Relaxed structures: NiAl2S4

In NiAl2S4, every Al atom was replaced by Ti or V. Each began in the structure of NiAl2S4, and the atoms and the lattice relaxed within its symmetry.

NiAl2S4 (C2/m), spin-polarized, relaxed in PBEsol (our DFT code):
{"group": "C2/m", "cell": {"a": 12.107, "b": 3.482, "c": 5.919, "beta": 116.63}, "sites": [["Al", "4i", 0.2298, 0.5, 0.7085], ["Ni", "2a", 0, 0, 0], ["S", "4i", 0.1168, 0, 0.4384], ["S", "4i", 0.1353, 0.5, 0.9851]]}

NiAl2S4 (C2/m), spin-polarized, relaxed in AM05 (VASP):
{"group": "C2/m", "cell": {"a": 12.143, "b": 3.479, "c": 5.918, "beta": 116.87}, "sites": [["Al", "4i", 0.231, 0.5, 0.7093], ["Ni", "2a", 0, 0, 0], ["S", "4i", 0.117, 0, 0.4385], ["S", "4i", 0.1356, 0.5, 0.9849]]}

NiAl2S4 (C2/m), spin-polarized, relaxed in r2SCAN (our DFT code):
{"group": "C2/m", "cell": {"a": 12.452, "b": 3.5, "c": 5.954, "beta": 116.26}, "sites": [["Al", "4i", 0.2301, 0.5, 0.7111], ["Ni", "2a", 0, 0, 0], ["S", "4i", 0.1227, 0, 0.444], ["S", "4i", 0.1367, 0.5, 0.9833]]}

NiAl2S4 (C2/m), spin-polarized, relaxed in HISS (our DFT code):
{"group": "C2/m", "cell": {"a": 12.529, "b": 3.487, "c": 5.922, "beta": 115.95}, "sites": [["Al", "4i", 0.2302, 0.5, 0.7124], ["Ni", "2a", 0, 0, 0], ["S", "4i", 0.1252, 0, 0.4467], ["S", "4i", 0.1381, 0.5, 0.9841]]}

NiAl2S4 (C2/m), spin-polarized, relaxed in LDA (SIESTA):
{"group": "C2/m", "cell": {"a": 11.983, "b": 3.47, "c": 5.886, "beta": 117.04}, "sites": [["Al", "4i", 0.2302, 0.5, 0.7078], ["Ni", "2a", 0, 0, 0], ["S", "4i", 0.1145, 0, 0.437], ["S", "4i", 0.1343, 0.5, 0.9839]]}

NiTi2S4 (C2/m), relaxed in PBEsol (our DFT code):
{"group": "C2/m", "cell": {"a": 12.489, "b": 3.342, "c": 5.762, "beta": 117.24}, "sites": [["Ni", "2a", 0, 0, 0], ["S", "4i", 0.1162, 0, 0.4468], ["S", "4i", 0.121, 0.5, 0.9571], ["Ti", "4i", 0.2444, 0.5, 0.7385]]}

NiTi2S4 (C2/m), relaxed in r2SCAN (our DFT code):
{"group": "C2/m", "cell": {"a": 12.676, "b": 3.396, "c": 5.873, "beta": 117.53}, "sites": [["Ni", "2a", 0, 0, 0], ["S", "4i", 0.1192, 0, 0.7932], ["S", "4i", 0.1235, 0.5, 0.2861], ["Ti", "4i", 0.2429, 0.5, 0.7481]]}

NiTi2S4 (C2/m), relaxed in HISS (our DFT code):
{"group": "C2/m", "cell": {"a": 12.473, "b": 3.401, "c": 5.803, "beta": 115.39}, "sites": [["Ni", "2a", 0, 0, 0], ["S", "4i", 0.1212, 0, 0.8037], ["S", "4i", 0.1264, 0.5, 0.2956], ["Ti", "4i", 0.2445, 0.5, 0.7477]]}

NiV2S4 (C2/m), relaxed in PBEsol (our DFT code):
{"group": "C2/m", "cell": {"a": 11.936, "b": 3.176, "c": 5.757, "beta": 115.77}, "sites": [["Ni", "2a", 0, 0, 0], ["S", "4i", 0.1045, 0, 0.4441], ["S", "4i", 0.1386, 0.5, 0.9785], ["V", "4i", 0.241, 0.5, 0.6896]]}

NiV2S4 (C2/m), relaxed in AM05 (VASP):
{"group": "C2/m", "cell": {"a": 11.955, "b": 3.168, "c": 5.758, "beta": 115.84}, "sites": [["Ni", "2a", 0, 0, 0], ["S", "4i", 0.1049, 0, 0.444], ["S", "4i", 0.1388, 0.5, 0.9786], ["V", "4i", 0.2415, 0.5, 0.6901]]}

NiV2S4 (C2/m), relaxed in HISS (our DFT code) (doubtful: a missing or small moment may come from starting with too little spin, or none):
{"group": "C2/m", "cell": {"a": 12.069, "b": 3.196, "c": 5.95, "beta": 112.36}, "sites": [["Ni", "2a", 0, 0, 0], ["S", "4i", 0.1166, 0, 0.4804], ["S", "4i", 0.1329, 0.5, 0.9914], ["V", "4i", 0.246, 0.5, 0.6843]]}

NiV2S4 (C2/m), relaxed in LDA (SIESTA):
{"group": "C2/m", "cell": {"a": 11.894, "b": 3.161, "c": 5.72, "beta": 115.68}, "sites": [["Ni", "2a", 0, 0, 0], ["S", "4i", 0.1037, 0, 0.4434], ["S", "4i", 0.1379, 0.5, 0.9769], ["V", "4i", 0.2408, 0.5, 0.6907]]}

NiV2S4 (C2/m), held on the lattice of NiAl2S4, spin-polarized, relaxed in PBEsol (our DFT code):
{"group": "C2/m", "cell": {"a": 12.108, "b": 3.483, "c": 5.919, "beta": 116.65}, "sites": [["Ni", "2a", 0, 0, 0], ["S", "4i", 0.1109, 0, 0.4466], ["S", "4i", 0.1404, 0.5, 0.9874], ["V", "4i", 0.2398, 0.5, 0.6879]]}
